Computed properties of TiCoAl2 (P3m1)

TiCoAl2 was modelled from TiNiAl2 (P3m1; itself made from Ti by substitution) by replacing Ni by Co.

VASP relaxed the cell in PBE, with PBE PAW potentials (Al, Ti_sv, Co), a 450 eV cutoff, Gaussian smearing of 0.1 eV. A copy was also relaxed with the machine-learned potential SevenNet-l3i5.

Computing times, on virtual CPUs of a shared server
Method | k-points | One run
PBE (VASP) | 14×14×4 | 2.2 min on 1 CPU
r2SCAN (VASP) | 14×14×4 | 3.5 min on 2 CPUs
SevenNet-l3i5 | n/a | under 1 s on 1 CPU
One run is the wall time to compute the 4-atom cell from scratch, at fixed geometry with those k-points, plus any analysis of its bands, orbitals and charges, which differs between methods.

The plasma energy is the unscreened one, from the bands' slopes on the Fermi surface, which was sampled on a fine grid of its own, and not on the k-mesh. It is not the plasmon's energy, which is shifted by transitions between bands. Among metals that have been measured, Drude fits to optical data mostly come within 10% of such values for simple and noble metals. They are up to about 40% lower for transition metals and their compounds, and lower still for strongly correlated ones. The mean over directions is a root mean square. Bulk TiCoAl2 was computed with parallel spins. At its relaxed geometry under PBE, the lower of two antiparallel starts ends within 15 meV per magnetic atom, so the true order is left open.

data_TiCoAl2
_symmetry_space_group_name_H-M 'P3m1'
_symmetry_Int_Tables_number 156
_cell_length_a 2.863
_cell_length_b 2.863
_cell_length_c 8.276
_cell_angle_alpha 90
_cell_angle_beta 90
_cell_angle_gamma 120
loop_
_atom_site_label
_atom_site_fract_x
_atom_site_fract_y
_atom_site_fract_z
Al1 0.6667 0.3333 0.3753
Al2 0.3333 0.6667 0.6515
Ti1 0.3333 0.6667 0.0998
Co1 0.6667 0.3333 0.8735

At 0 K, PBE finds no imaginary vibration at the zone centre.

Formation energy (eV/atom): PBE gives −0.160, SevenNet-l3i5 gives −0.181
Spin moment per atom (μB): PBE gives 0.14
Volume per atom (Å³): PBE gives 14.68, SevenNet-l3i5 gives 14.91
Drude plasma energy (mean over directions), in eV: PBE gives 2.46

It has no band gap in PBE, and the states at the Fermi level are mainly Co d and Ti d.